Relaxed structures: MoSeTe

One point defect at a time was put into MoSeTe: Mo vacancy; Te vacancy. The perfect cell has 24 atoms. Its lattice was held, and the atoms relaxed.

A neutral Mo vacancy in MoSeTe (P63mc), 24-atom cell, relaxed in rev-vdW-DF2 (VASP):
{"group": "P3m1", "cell": {"a": 6.837, "c": 13.496}, "sites": [["Mo", "1c", "2/3", "1/3", 0.2472], ["Mo", "3d", 0.1666, 0.3331, 0.2459], ["Mo", "3d", 0.3333, 0.1667, 0.735], ["Se", "1b", "1/3", "2/3", 0.1258], ["Se", "1c", "2/3", "1/3", 0.6161], ["Se", "3d", 0.1756, 0.3513, 0.6295], ["Se", "3d", 0.3347, 0.1674, 0.1261], ["Te", "1b", "1/3", "2/3", 0.3846], ["Te", "1c", "2/3", "1/3", 0.8745], ["Te", "3d", 0.1648, 0.3297, 0.8807], ["Te", "3d", 0.3319, 0.166, 0.3855]]}

A neutral Te vacancy in MoSeTe (P63mc), 24-atom cell, relaxed in rev-vdW-DF2 (VASP):
{"group": "P3m1", "cell": {"a": 6.837, "c": 13.496}, "sites": [["Mo", "1a", 0, 0, 0.2431], ["Mo", "1c", "2/3", "1/3", 0.744], ["Mo", "3d", 0.0002, 0.5001, 0.2425], ["Mo", "3d", 0.1592, 0.3184, 0.7444], ["Se", "1a", 0, 0, 0.6207], ["Se", "1c", "2/3", "1/3", 0.1227], ["Se", "3d", 0.0074, 0.5037, 0.6263], ["Se", "3d", 0.1662, 0.3324, 0.1226], ["Te", "1c", "2/3", "1/3", 0.3816], ["Te", "3d", 0.1669, 0.3338, 0.3818], ["Te", "3d", 0.5007, 0.0013, 0.883]]}
